Sm2Sc2Ni7Si2 (Pbam)

The starting structure is that of Sc4Pt7Si2 (Pbam), with the Sc on one of its sites replaced by Sm, and Pt replaced by Ni.

VASP relaxed the atoms and the lattice in PBE, with PBE PAW potentials (Si, Sc_sv, Ni_pv, Sm_3), a 520 eV cutoff, Gaussian smearing of 0.1 eV and 4×2×7 k-points along the computed cell's own vectors. The spins are collinear and spin–orbit coupling is left out, so no moment has an orbital part. An atom's moment is the part within a sphere round it, so the atoms' moments needn't add up to the cell's.

Computing times, on virtual CPUs of a shared server
Method | k-points | Work | Runs | Total CPU time
PBE (VASP) | 4×2×7 | 1 cell of 26 atoms, relaxed | 5 | 15 h
A total includes any relaxation, mostly from another method's geometry, and further runs for band edges, spin states, other properties or references, whose cells and meshes can differ.

The atoms moved far, or the cell changed much in shape, as it relaxed. So its bonds may not be those of the starting structure. The 4f electrons of Sm are frozen in the core, as in Sm³⁺, so no computed moment includes theirs. By Hund's rules the free ion has 0.71 μB, from spin and orbit together, and a crystal's field can lower that. The PBE formation energy is against the pure elements, each relaxed by the same method, and has no fitted corrections. In a test on known compounds, such values lay typically 0.05 eV per atom from measured enthalpies, and over 0.18 in one case of ten. It doesn't show whether the crystal is stable against other compounds.

The crystal is orthorhombic (Pbam). Its 26-atom cell in JSON:
{"lattice_angstrom": [[6.6891, 0.0, 0.0], [0.0, 15.7389, 0.0], [0.0, 0.0, 3.8219]], "species": ["Si", "Si", "Si", "Si", "Sc", "Sc", "Sc", "Sc", "Ni", "Ni", "Ni", "Ni", "Ni", "Ni", "Ni", "Ni", "Ni", "Ni", "Ni", "Ni", "Ni", "Ni", "Sm", "Sm", "Sm", "Sm"], "fractional": [[0.0069, 0.339, 0.5], [0.9931, 0.661, 0.5], [0.5069, 0.161, 0.5], [0.4931, 0.839, 0.5], [0.6677, 0.278, 0.0], [0.3323, 0.722, 0.0], [0.1677, 0.222, 0.0], [0.8323, 0.778, 0.0], [0.9065, 0.407, 0.0], [0.0935, 0.593, 0.0], [0.4065, 0.093, 0.0], [0.5935, 0.907, 0.0], [0.6731, 0.4097, 0.5], [0.3269, 0.5903, 0.5], [0.1731, 0.0903, 0.5], [0.8269, 0.9097, 0.5], [0.5, 0.0, 0.5], [0.0, 0.5, 0.5], [0.374, 0.3048, 0.5], [0.626, 0.6952, 0.5], [0.874, 0.1952, 0.5], [0.126, 0.8048, 0.5], [0.31, 0.4371, 0.0], [0.69, 0.5629, 0.0], [0.81, 0.0629, 0.0], [0.19, 0.9371, 0.0]]}

Spin moments in μB, without the 4f electrons of Sm, in the same order of atoms:
PBE: 0.00 0.00 0.00 0.00 0.00 0.00 0.00 0.00 0.00 0.00 0.00 0.00 0.00 0.00 0.00 0.00 0.00 0.00 0.00 0.00 0.00 0.00 0.00 0.00 0.00 0.00

Net spin moment of the 26-atom cell, without the 4f electrons of Sm: PBE gives 0.00 μB
Formation energy: PBE gives −0.551 eV/atom
Volume: PBE gives 15.48 Å³ per atom

In PBE the state given has no atom with a moment of 0.1 μB or more, and no gap or one of under 0.1 eV. Its spins started with sizes of 1.5 μB on Ni. The crystal was first relaxed from a start with parallel spins, and two other patterns of signs were then tried at that geometry. Both ended with much the same moments as the first. An order that wasn't tried may lie lower. The relaxation kept the symmetry of the atoms and their starting spins. Any distortions of under 0.02 Å were then averaged out.